Computed properties of HgMgS2 (Cm)

This crystal was built from HgZnS2 (Cm; itself made from ZnS by substitution) by replacing Zn by Mg.

Method
We optimised the atoms and lattice with plane-wave PBE, keeping the symmetry. We then ran r2SCAN on the result. For comparison we relaxed it with the machine-learned potential PET-OMAD-S.

Computing times, on virtual CPUs of a shared Intel Xeon (Granite Rapids) server
Method | k-points | One run
PBE | 6×6×3 | 3.1 min on 1 CPU
r2SCAN | 6×6×3 | 4.9 min on 1 CPU
PET-OMAD-S | n/a | under 1 s on 1 CPU
One run is the wall time to compute the 12-atom cell from scratch, at fixed geometry with those k-points, plus any analysis of its bands, orbitals and charges, which differs between methods.

Spin-orbit coupling is left out of the properties listed below, though the crystal holds Hg. The formation energy's elemental references include the S8 molecule.

Properties
Property | Method and value
Band gap (eV) | PBE gives 0.95, r2SCAN gives 1.30
Formation energy (eV/atom) | PBE gives −0.785, PET-OMAD-S gives −0.801
Volume per atom (Å³) | PBE gives 24.91, PET-OMAD-S gives 23.85
Bulk modulus (GPa) | PET-OMAD-S gives 57

In PBE the gap is direct; the valence edge is mainly S p; the conduction edge is mainly Hg s and S s.

Stability
At 0 K, PET-OMAD-S finds no imaginary vibration in a supercell of 24 atoms.

Structure
data_HgMgS2
_symmetry_space_group_name_H-M 'Cm'
_symmetry_Int_Tables_number 8
_cell_length_a 15.252
_cell_length_b 4.151
_cell_length_c 9.793
_cell_angle_alpha 90
_cell_angle_beta 105.35
_cell_angle_gamma 90
loop_
_atom_site_label
_atom_site_fract_x
_atom_site_fract_y
_atom_site_fract_z
S1 0.0071 0 0.6477
S2 0.7418 0 0.5904
S3 0.3497 0 0.3296
S4 0.0695 0 0.2791
S5 0.6801 0 0.984
S6 0.4033 0 0.9191
Mg1 0.8882 0 0.7773
Mg2 0.2232 0 0.4459
Mg3 0.9407 0 0.3898
Hg1 0.6105 0 0.712
Hg2 0.5548 0 0.1167
Hg3 0.2811 0 0.0586